Crystal record: NiCo2As2Cl2 (Cm)

The starting structure is that of NiCo2S4 (Fd-3m), with S replaced by equal parts of As and Cl in one ordered arrangement.

Method
PBEsol: plane-wave DFT (VASP), gave the structure
PET-OMat-S: machine-learned potential, relaxed for itself

Computing times, on virtual CPUs of a shared server
Method | k-points | One run
PBEsol (VASP) | 6×6×6 | 3.8 min on 4 CPUs
PET-OMat-S | n/a | under 1 s on 1 CPU
One run is the wall time to compute the 14-atom cell from scratch, at fixed geometry with those k-points, plus any analysis of its bands, orbitals and charges, which differs between methods.

The density of states is a broadened average over interpolated bands, and can be 20% or more from the value at the Fermi level itself. The properties listed below are for a state with no moment on Co or Ni. The k-mesh alone can make changes of about 3% in the density of states, so its trend here is hardly resolved.

Structure
The crystal is monoclinic (Cm). Its primitive cell in extended XYZ format, in Å:
14
Lattice="3.3112 -3.8063 -4.7482 -3.3112 -3.8063 -4.7482 0 6.9723 0.002" pbc="T T T"
Cl 1.597 -0.317 -3.601
Cl 0 1.81 -1.376
Cl -1.597 -0.317 -3.601
Cl 0 1.154 -5.847
Co -1.825 -0.354 -6.015
Co 0 1.417 -3.597
Co 1.825 -0.354 -6.015
Co 0 -2.066 -3.386
Ni 0 -3.901 -6.981
Ni 0 0.121 -0.079
As 0 5.206 -1.139
As 1.482 3.176 -3.557
As -1.482 3.176 -3.557
As 0 -1.974 -5.839

Properties
Formation energy (eV/atom): PBEsol gives −0.179, PET-OMat-S gives −0.180
Volume per atom (Å³): PBEsol gives 15.66, PET-OMat-S gives 16.82
Bulk modulus (GPa): PET-OMat-S gives 70
Density of states within 0.4 eV of E_F (states/eV per atom): PBEsol gives 0.53

It has no band gap in PBEsol. Local-orbital PBE in the program CP2K disagrees on the density of states within 0.4 eV of E_F, giving 0.68 states/eV per atom.

Stability
At 0 K, PET-OMat-S finds no imaginary vibration at the zone centre.